Relaxed structures: HgPb2Cl4

In HgPb2Cl4, a fraction x of the Cl atoms was replaced by I. Every composition used one cell of 7 atoms with 4 of these sites, and the atoms and the lattice relaxed.

HgPb2Cl4 (C2/m), relaxed in r2SCAN+rVV10+SOC (our DFT code):
{"group": "C2/m", "cell": {"a": 15.489, "b": 4.222, "c": 7.847, "beta": 114.65}, "sites": [["Cl", "4i", 0.1408, 0.5, 0.388], ["Cl", "4i", 0.1608, 0, 0.8019], ["Hg", "2a", 0, 0, 0], ["Pb", "4i", 0.2289, 0, 0.2417]]}

HgPb2Cl4 (C2/m), relaxed in HISS (our DFT code):
{"group": "C2/m", "cell": {"a": 16.94, "b": 4.379, "c": 7.807, "beta": 112.74}, "sites": [["Cl", "4i", 0.155, 0.5, 0.3958], ["Cl", "4i", 0.177, 0, 0.8123], ["Hg", "2a", 0, 0, 0], ["Pb", "4i", 0.2285, 0, 0.2421]]}

HgPb2Cl4 (C2/m), relaxed in HSE06 (our DFT code):
{"group": "C2/m", "cell": {"a": 17.543, "b": 4.395, "c": 7.819, "beta": 111.68}, "sites": [["Cl", "4i", 0.1579, 0.5, 0.3955], ["Cl", "4i", 0.1776, 0, 0.8152], ["Hg", "2a", 0, 0, 0], ["Pb", "4i", 0.2312, 0, 0.2443]]}

HgPb2Cl4 (C2/m), relaxed in vdW-DF2 (SIESTA):
{"group": "C2/m", "cell": {"a": 16.718, "b": 4.365, "c": 8.023, "beta": 113.37}, "sites": [["Cl", "4i", 0.1441, 0.5, 0.3803], ["Cl", "4i", 0.1615, 0, 0.8096], ["Hg", "2a", 0, 0, 0], ["Pb", "4i", 0.2303, 0, 0.2402]]}

HgPb2ICl3 (Cm), relaxed in PBEsol (our DFT code):
{"group": "Cm", "cell": {"a": 16.322, "b": 4.38, "c": 7.852, "beta": 117.03}, "sites": [["Cl", "2a", 0.142, 0.5, 0.3655], ["Cl", "2a", 0.1646, 0, 0.806], ["Cl", "2a", 0.3448, 0, 0.6304], ["Hg", "2a", 0.4994, 0.5, 0.9715], ["I", "2a", 0.3619, 0.5, 0.2357], ["Pb", "2a", 0.2223, 0, 0.2349], ["Pb", "2a", 0.2648, 0.5, 0.756]]}

HgPb2ICl3 (Cm), relaxed in HISS (our DFT code):
{"group": "Cm", "cell": {"a": 17.457, "b": 4.451, "c": 7.979, "beta": 115.96}, "sites": [["Cl", "2a", 0.1511, 0.5, 0.3747], ["Cl", "2a", 0.1723, 0, 0.8104], ["Cl", "2a", 0.3347, 0, 0.622], ["Hg", "2a", 0.0033, 0, 0.9736], ["I", "2a", 0.3518, 0.5, 0.2292], ["Pb", "2a", 0.226, 0, 0.2408], ["Pb", "2a", 0.2608, 0.5, 0.7494]]}

HgPb2ICl3 (Cm), relaxed in vdW-DF2 (SIESTA):
{"group": "Cm", "cell": {"a": 16.839, "b": 4.532, "c": 8.134, "beta": 117.87}, "sites": [["Cl", "2a", 0.1383, 0.5, 0.9251], ["Cl", "2a", 0.1542, 0, 0.5174], ["Cl", "2a", 0.3454, 0, 0.039], ["Hg", "2a", 0.0028, 0, 0.0539], ["I", "2a", 0.3736, 0.5, 0.4916], ["Pb", "2a", 0.2276, 0, 0.2152], ["Pb", "2a", 0.2582, 0.5, 0.7578]]}

HgPb2I2Cl2 (Cm), relaxed in PBEsol (our DFT code) (doubtful: two programs disagree under PBEsol):
{"group": "Cm", "cell": {"a": 16.12, "b": 4.454, "c": 7.986, "beta": 115.54}, "sites": [["Cl", "2a", 0.176, 0, 0.8257], ["Cl", "2a", 0.3441, 0, 0.6212], ["Hg", "2a", 0.4993, 0.5, 0.9526], ["I", "2a", 0.115, 0.5, 0.362], ["I", "2a", 0.3652, 0.5, 0.2349], ["Pb", "2a", 0.227, 0, 0.2376], ["Pb", "2a", 0.2734, 0.5, 0.7659]]}

HgPb2I2Cl2 (Cm), relaxed in r2SCAN+rVV10+SOC (our DFT code):
{"group": "Cm", "cell": {"a": 16.009, "b": 4.431, "c": 8.105, "beta": 116.51}, "sites": [["Cl", "2a", 0.1733, 0, 0.8216], ["Cl", "2a", 0.3463, 0, 0.6215], ["Hg", "2a", 0.0005, 0, 0.9422], ["I", "2a", 0.1123, 0.5, 0.367], ["I", "2a", 0.3679, 0.5, 0.2427], ["Pb", "2a", 0.2272, 0, 0.2398], ["Pb", "2a", 0.2725, 0.5, 0.7652]]}

HgPb2I2Cl2 (Cm), relaxed in HISS (our DFT code):
{"group": "Cm", "cell": {"a": 17.028, "b": 4.525, "c": 8.122, "beta": 114.06}, "sites": [["Cl", "2a", 0.1841, 0, 0.835], ["Cl", "2a", 0.3355, 0, 0.6131], ["Hg", "2a", 0.4972, 0.5, 0.9459], ["I", "2a", 0.1244, 0.5, 0.3725], ["I", "2a", 0.3577, 0.5, 0.2296], ["Pb", "2a", 0.2318, 0, 0.2444], ["Pb", "2a", 0.2694, 0.5, 0.7595]]}

HgPb2I2Cl2 (Cm), relaxed in vdW-DF2 (SIESTA):
{"group": "Cm", "cell": {"a": 17.136, "b": 4.71, "c": 8.156, "beta": 117.13}, "sites": [["Cl", "2a", 0.1717, 0, 0.8228], ["Cl", "2a", 0.3419, 0, 0.6445], ["Hg", "2a", 0.4959, 0.5, 0.9045], ["I", "2a", 0.1148, 0.5, 0.3456], ["I", "2a", 0.3735, 0.5, 0.2604], ["Pb", "2a", 0.2317, 0, 0.245], ["Pb", "2a", 0.2705, 0.5, 0.7771]]}

HgPb2I3Cl (Cm), relaxed in PBEsol (our DFT code):
{"group": "Cm", "cell": {"a": 19.029, "b": 4.459, "c": 7.794, "beta": 109.91}, "sites": [["Cl", "2a", 0.1696, 0, 0.8487], ["Hg", "2a", 0.0039, 0, 0.9753], ["I", "2a", 0.1373, 0.5, 0.3375], ["I", "2a", 0.3501, 0, 0.6606], ["I", "2a", 0.3509, 0.5, 0.1797], ["Pb", "2a", 0.2412, 0, 0.2437], ["Pb", "2a", 0.2471, 0.5, 0.7544]]}

HgPb2I3Cl (Cm), relaxed in HISS (our DFT code):
{"group": "Cm", "cell": {"a": 21.081, "b": 4.554, "c": 7.904, "beta": 108.24}, "sites": [["Cl", "2a", 0.179, 0, 0.8649], ["Hg", "2a", 0.0021, 0, 0.969], ["I", "2a", 0.1517, 0.5, 0.3379], ["I", "2a", 0.337, 0, 0.6612], ["I", "2a", 0.3403, 0.5, 0.1642], ["Pb", "2a", 0.245, 0.5, 0.7561], ["Pb", "2a", 0.245, 0, 0.2465]]}

HgPb2I3Cl (Cm), relaxed in HSE06 (our DFT code) (doubtful: it relaxed to a cell whose proportions differ from the given one's by over 8%):
{"group": "Cm", "cell": {"a": 21.998, "b": 4.573, "c": 7.929, "beta": 107.15}, "sites": [["Cl", "2a", 0.1816, 0, 0.8693], ["Hg", "2a", 0.0027, 0, 0.9631], ["I", "2a", 0.1559, 0.5, 0.3441], ["I", "2a", 0.3331, 0, 0.6577], ["I", "2a", 0.3365, 0.5, 0.1607], ["Pb", "2a", 0.2449, 0.5, 0.7573], ["Pb", "2a", 0.2453, 0, 0.2478]]}

HgPb2I4 (C2/m), relaxed in HISS (our DFT code):
{"group": "C2/m", "cell": {"a": 21.617, "b": 4.62, "c": 8.032, "beta": 111.15}, "sites": [["Hg", "2a", 0, 0, 0], ["I", "4i", 0.1588, 0.5, 0.3301], ["I", "4i", 0.1595, 0, 0.8277], ["Pb", "4i", 0.2496, 0, 0.2502]]}

HgPb2I4 (C2/m), relaxed in HSE06 (our DFT code):
{"group": "C2/m", "cell": {"a": 22.691, "b": 4.644, "c": 8.062, "beta": 110.58}, "sites": [["Hg", "2a", 0, 0, 0], ["I", "4i", 0.1633, 0.5, 0.3319], ["I", "4i", 0.1636, 0, 0.8307], ["Pb", "4i", 0.2499, 0, 0.2502]]}
